Relaxed structures: LaCoH5

Hydrostatic pressure was applied to LaCoH5. The atoms and the lattice relaxed at each pressure.

LaCoH5 (Immm), unstable to distortion according to a learned potential, relaxed in PBEsol (VASP):
{"group": "Immm", "cell": {"a": 3.753, "b": 4.791, "c": 6.595}, "sites": [["Co", "2c", 0, 0, 0.5], ["H", "2d", 0, 0.5, 0], ["H", "8l", 0, 0.2347, 0.339], ["La", "2a", 0, 0, 0]]}

LaCoH5 (Immm), at 2 GPa, relaxed in r2SCAN (VASP):
{"group": "Immm", "cell": {"a": 3.786, "b": 4.79, "c": 6.657}, "sites": [["Co", "2c", 0, 0, 0.5], ["H", "2d", 0, 0.5, 0], ["H", "8l", 0, 0.233, 0.3409], ["La", "2a", 0, 0, 0]]}

LaCoH5 (Immm), at 2 GPa, relaxed in PBEsol (VASP):
{"group": "Immm", "cell": {"a": 3.727, "b": 4.769, "c": 6.53}, "sites": [["Co", "2c", 0, 0, 0.5], ["H", "2d", 0, 0.5, 0], ["H", "8l", 0, 0.2358, 0.3379], ["La", "2a", 0, 0, 0]]}

LaCoH5 (Immm), at 4 GPa, relaxed in r2SCAN (VASP):
{"group": "Immm", "cell": {"a": 3.76, "b": 4.769, "c": 6.593}, "sites": [["Co", "2c", 0, 0, 0.5], ["H", "2d", 0, 0.5, 0], ["H", "8l", 0, 0.2339, 0.3399], ["La", "2a", 0, 0, 0]]}

LaCoH5 (Immm), at 4 GPa, relaxed in PBEsol (VASP):
{"group": "Immm", "cell": {"a": 3.704, "b": 4.747, "c": 6.473}, "sites": [["Co", "2c", 0, 0, 0.5], ["H", "2d", 0, 0.5, 0], ["H", "8l", 0, 0.2368, 0.337], ["La", "2a", 0, 0, 0]]}

LaCoH5 (Immm), at 6 GPa, relaxed in r2SCAN (VASP):
{"group": "Immm", "cell": {"a": 3.737, "b": 4.749, "c": 6.537}, "sites": [["Co", "2c", 0, 0, 0.5], ["H", "2d", 0, 0.5, 0], ["H", "8l", 0, 0.2348, 0.339], ["La", "2a", 0, 0, 0]]}

LaCoH5 (Immm), at 6 GPa, relaxed in PBEsol (VASP):
{"group": "Immm", "cell": {"a": 3.682, "b": 4.727, "c": 6.421}, "sites": [["Co", "2c", 0, 0, 0.5], ["H", "2d", 0, 0.5, 0], ["H", "8l", 0, 0.2378, 0.3362], ["La", "2a", 0, 0, 0]]}

LaCoH5 (Immm), at 8 GPa, relaxed in r2SCAN (VASP):
{"group": "Immm", "cell": {"a": 3.714, "b": 4.73, "c": 6.486}, "sites": [["Co", "2c", 0, 0, 0.5], ["H", "2d", 0, 0.5, 0], ["H", "8l", 0, 0.2356, 0.3382], ["La", "2a", 0, 0, 0]]}

LaCoH5 (Immm), at 8 GPa, relaxed in PBEsol (VASP):
{"group": "Immm", "cell": {"a": 3.661, "b": 4.707, "c": 6.374}, "sites": [["Co", "2c", 0, 0, 0.5], ["H", "2d", 0, 0.5, 0], ["H", "8l", 0, 0.2388, 0.3354], ["La", "2a", 0, 0, 0]]}
